Relaxed structures: BiTe

In BiTe, one Bi atom in 18 (site 2 of 3) was replaced by Pt or Au. All runs used one cell of 36 atoms, in which the atoms and the lattice relaxed.

BiTe (P-3m1), relaxed in r2SCAN+D3(BJ) (VASP):
{"group": "P-3m1", "cell": {"a": 4.43, "c": 24.499}, "sites": [["Bi", "2c", 0, 0, 0.1267], ["Bi", "2d", "1/3", "2/3", 0.4663], ["Bi", "2d", "1/3", "2/3", 0.709], ["Te", "2c", 0, 0, 0.361], ["Te", "2d", "1/3", "2/3", 0.2094], ["Te", "2d", "1/3", "2/3", 0.9424]]}

BiTe (P-3m1), relaxed in rev-vdW-DF2 (VASP):
{"group": "P-3m1", "cell": {"a": 4.461, "c": 24.116}, "sites": [["Bi", "2c", 0, 0, 0.1243], ["Bi", "2d", "1/3", "2/3", 0.2911], ["Bi", "2d", "1/3", "2/3", 0.5349], ["Te", "2c", 0, 0, 0.3632], ["Te", "2d", "1/3", "2/3", 0.053], ["Te", "2d", "1/3", "2/3", 0.7917]]}

BiTe (P-3m1), relaxed in vdW-DF2 (VASP):
{"group": "P-3m1", "cell": {"a": 4.646, "c": 25.726}, "sites": [["Bi", "2c", 0, 0, 0.1251], ["Bi", "2d", "1/3", "2/3", 0.2892], ["Bi", "2d", "1/3", "2/3", 0.5326], ["Te", "2c", 0, 0, 0.357], ["Te", "2d", "1/3", "2/3", 0.058], ["Te", "2d", "1/3", "2/3", 0.7923]]}

Pt substituting for Bi (site 2 of 3) in BiTe (P-3m1), 1 in 18, spin-polarized, relaxed in r2SCAN+D3(BJ) (VASP):
{"group": "P31m", "cell": {"a": 7.604, "c": 24.412}, "sites": [["Bi", "1a", 0, 0, 0.5253], ["Bi", "2b", "1/3", "2/3", 0.2932], ["Bi", "2b", "1/3", "2/3", 0.5298], ["Bi", "3c", 0, 0.3335, 0.7077], ["Bi", "3c", 0, 0.3393, 0.4598], ["Bi", "3c", 0, 0.661, 0.1325], ["Bi", "3c", 0, 0.6665, 0.8745], ["Pt", "1a", 0, 0, 0.2867], ["Te", "1a", 0, 0, 0.0646], ["Te", "1a", 0, 0, 0.7909], ["Te", "2b", "1/3", "2/3", 0.0607], ["Te", "2b", "1/3", "2/3", 0.7907], ["Te", "3c", 0, 0.3008, 0.2188], ["Te", "3c", 0, 0.3332, 0.945], ["Te", "3c", 0, 0.6657, 0.6367], ["Te", "3c", 0, 0.7066, 0.3529]]}

Pt substituting for Bi (site 2 of 3) in BiTe (P-3m1), 1 in 18, spin-polarized, relaxed in rev-vdW-DF2 (VASP):
{"group": "P31m", "cell": {"a": 7.682, "c": 23.921}, "sites": [["Bi", "1a", 0, 0, 0.5266], ["Bi", "2b", "1/3", "2/3", 0.2931], ["Bi", "2b", "1/3", "2/3", 0.5314], ["Bi", "3c", 0, 0.3335, 0.7073], ["Bi", "3c", 0, 0.3389, 0.4587], ["Bi", "3c", 0, 0.6614, 0.13], ["Bi", "3c", 0, 0.6664, 0.8767], ["Pt", "1a", 0, 0, 0.2872], ["Te", "1a", 0, 0, 0.0606], ["Te", "1a", 0, 0, 0.7921], ["Te", "2b", "1/3", "2/3", 0.0558], ["Te", "2b", "1/3", "2/3", 0.7917], ["Te", "3c", 0, 0.2973, 0.2188], ["Te", "3c", 0, 0.3339, 0.9493], ["Te", "3c", 0, 0.6642, 0.6341], ["Te", "3c", 0, 0.7079, 0.3548]]}

Pt substituting for Bi (site 2 of 3) in BiTe (P-3m1), 1 in 18, spin-polarized, relaxed in vdW-DF2 (VASP):
{"group": "P31m", "cell": {"a": 8.005, "c": 25.584}, "sites": [["Bi", "1a", 0, 0, 0.5261], ["Bi", "2b", "1/3", "2/3", 0.2919], ["Bi", "2b", "1/3", "2/3", 0.5289], ["Bi", "3c", 0, 0.3337, 0.7096], ["Bi", "3c", 0, 0.3366, 0.4621], ["Bi", "3c", 0, 0.6657, 0.1299], ["Bi", "3c", 0, 0.6668, 0.8754], ["Pt", "1a", 0, 0, 0.2843], ["Te", "1a", 0, 0, 0.0632], ["Te", "1a", 0, 0, 0.7923], ["Te", "2b", "1/3", "2/3", 0.0617], ["Te", "2b", "1/3", "2/3", 0.7921], ["Te", "3c", 0, 0.2993, 0.2174], ["Te", "3c", 0, 0.3332, 0.9432], ["Te", "3c", 0, 0.6659, 0.6411], ["Te", "3c", 0, 0.7064, 0.3496]]}

Au substituting for Bi (site 2 of 3) in BiTe (P-3m1), 1 in 18, relaxed in r2SCAN+D3(BJ) (VASP):
{"group": "P31m", "cell": {"a": 7.597, "c": 24.495}, "sites": [["Au", "1a", 0, 0, 0.2953], ["Bi", "1a", 0, 0, 0.5233], ["Bi", "2b", "1/3", "2/3", 0.2915], ["Bi", "2b", "1/3", "2/3", 0.5285], ["Bi", "3c", 0, 0.3333, 0.7084], ["Bi", "3c", 0, 0.3415, 0.4581], ["Bi", "3c", 0, 0.6595, 0.1318], ["Bi", "3c", 0, 0.6661, 0.8752], ["Te", "1a", 0, 0, 0.0636], ["Te", "1a", 0, 0, 0.7903], ["Te", "2b", "1/3", "2/3", 0.0598], ["Te", "2b", "1/3", "2/3", 0.7904], ["Te", "3c", 0, 0.3147, 0.2153], ["Te", "3c", 0, 0.333, 0.9452], ["Te", "3c", 0, 0.6672, 0.637], ["Te", "3c", 0, 0.6799, 0.358]]}

Au substituting for Bi (site 2 of 3) in BiTe (P-3m1), 1 in 18, relaxed in rev-vdW-DF2 (VASP):
{"group": "P31m", "cell": {"a": 7.638, "c": 24.238}, "sites": [["Au", "1a", 0, 0, 0.2937], ["Bi", "1a", 0, 0, 0.525], ["Bi", "2b", "1/3", "2/3", 0.2911], ["Bi", "2b", "1/3", "2/3", 0.5311], ["Bi", "3c", 0, 0.3333, 0.7083], ["Bi", "3c", 0, 0.3429, 0.4579], ["Bi", "3c", 0, 0.6585, 0.1294], ["Bi", "3c", 0, 0.6658, 0.8773], ["Te", "1a", 0, 0, 0.0599], ["Te", "1a", 0, 0, 0.7914], ["Te", "2b", "1/3", "2/3", 0.0552], ["Te", "2b", "1/3", "2/3", 0.7915], ["Te", "3c", 0, 0.3119, 0.2146], ["Te", "3c", 0, 0.3329, 0.9493], ["Te", "3c", 0, 0.6668, 0.6348], ["Te", "3c", 0, 0.6813, 0.3591]]}

Au substituting for Bi (site 2 of 3) in BiTe (P-3m1), 1 in 18, relaxed in vdW-DF2 (VASP):
{"group": "P31m", "cell": {"a": 8.001, "c": 25.612}, "sites": [["Au", "1a", 0, 0, 0.2949], ["Bi", "1a", 0, 0, 0.5225], ["Bi", "2b", "1/3", "2/3", 0.2904], ["Bi", "2b", "1/3", "2/3", 0.5281], ["Bi", "3c", 0, 0.3332, 0.7098], ["Bi", "3c", 0, 0.3417, 0.4605], ["Bi", "3c", 0, 0.6605, 0.1298], ["Bi", "3c", 0, 0.666, 0.8764], ["Te", "1a", 0, 0, 0.063], ["Te", "1a", 0, 0, 0.7911], ["Te", "2b", "1/3", "2/3", 0.0604], ["Te", "2b", "1/3", "2/3", 0.7914], ["Te", "3c", 0, 0.3202, 0.2127], ["Te", "3c", 0, 0.3331, 0.9441], ["Te", "3c", 0, 0.6674, 0.6407], ["Te", "3c", 0, 0.6758, 0.3554]]}
